Crystal record: Li8NiO5F (P63)

The starting structure is Materials Project mp-764727.

Method
VASP relaxed the atoms and the lattice in PBE+U, with PBE PAW potentials (Li_sv, O, F, Ni_pv), a 520 eV cutoff, Gaussian smearing of 0.05 eV, U = 6.2 eV on Ni d and 5×5×2 k-points along the computed cell's own vectors. r2SCAN was run once at that geometry, with no U, from the same starting spins. The spins are collinear and spin–orbit coupling is left out, so no moment has an orbital part. An atom's moment is the part within a sphere round it, so the atoms' moments needn't add up to the cell's. In a test, such moments on V to Ni lay typically 0.2 to 0.4 μB from measured ordered moments. In a test, a search of spin orders like the one below ended with antiparallel spins for three in four known antiferromagnets, and with parallel ones for seven in eight ferromagnets.

Computing times, on virtual CPUs of a shared Intel Xeon server
Method | k-points | Work | Runs | Total CPU time
PBE+U (VASP) | 5×5×2 | 1 cell of 30 atoms, relaxed | 10 | 2.6 h
r2SCAN (VASP) | 5×5×2 | 1 cell of 30 atoms, fixed geometry | 1 | 71 min
A total includes any relaxation, mostly from another method's geometry, and further runs for band edges, spin states, other properties or references, whose cells and meshes can differ.

The PBE+U formation energy is against the pure elements, each relaxed by the same method but with no U on Ni. It includes the fitted corrections of Wang et al. (2021) that the Materials Project uses: −0.687 eV for each O, −0.462 eV for each F and −2.541 eV for each Ni. In a test on known compounds, such values lay typically 0.05 eV per atom from measured enthalpies, and over 0.18 in one case of ten. It doesn't show whether the crystal is stable against other compounds.

Structure
The crystal is hexagonal (P63). Its 30-atom cell in POSCAR format:
Li8NiO5F
1.0
5.5388 0 0
-2.7694 4.7967 0
0 0 10.8682
Li O F Ni
16 10 2 2
Direct
0.6864 0.7107 0.2724
0.6372 0.6199 0.621
0.3628 0.3801 0.121
0.3136 0.2893 0.7724
0.6667 0.3333 0.9162
0.6667 0.3333 0.4307
0.2893 0.9757 0.2724
0.3801 0.0173 0.621
0.6199 0.9827 0.121
0.9757 0.6864 0.7724
0.7107 0.0243 0.7724
0.0173 0.6372 0.121
0.3333 0.6667 0.4162
0.3333 0.6667 0.9307
0.9827 0.3628 0.621
0.0243 0.3136 0.2724
0.6798 0.6781 0.4474
0.3202 0.3219 0.9474
0.6667 0.3333 0.7113
0 0 0.1712
0 0 0.6712
0.3219 0.0017 0.4474
0.0017 0.6798 0.9474
0.6781 0.9983 0.9474
0.3333 0.6667 0.2113
0.9983 0.3202 0.4474
0.6667 0.3333 0.2047
0.3333 0.6667 0.7047
0 0 0.4891
0 0 0.9891

Spin moments in μB, in the same order of atoms:
PBE+U: 0.00 0.00 0.00 0.00 0.00 0.01 0.00 0.00 0.00 0.00 0.00 0.00 0.00 −0.01 0.00 0.00 0.20 −0.20 0.00 −0.12 0.12 0.20 −0.20 −0.20 0.00 0.20 0.00 0.00 2.05 −2.05
r2SCAN: 0.00 0.00 0.00 0.00 0.00 0.00 0.00 0.00 0.00 0.00 0.00 0.00 0.00 0.00 0.00 0.00 0.23 −0.23 0.00 −0.16 0.16 0.23 −0.23 −0.23 0.00 0.23 0.00 0.00 1.90 −1.90

Results
Net spin moment of the 30-atom cell: PBE+U gives 0.00 μB, r2SCAN gives 0.00 μB
Formation energy: PBE+U gives −2.063 eV/atom
Volume: PBE+U gives 9.62 Å³ per atom

In PBE+U the state given has antiparallel spins that cancel, and a gap at the computed k-points. Its spins started with sizes of 1 μB on Ni. The crystal was first relaxed from a start with parallel spins, and one other pattern of signs was then tried at that geometry. That lay 2 meV per atom of Ni below the first state, so it was relaxed in its turn and is the one given. The first had parallel spins, with a net moment of 6.00 μB for this cell. So small a difference leaves the true order open. The relaxation kept the symmetry of the atoms and their starting spins. Any distortions of under 0.02 Å were then averaged out.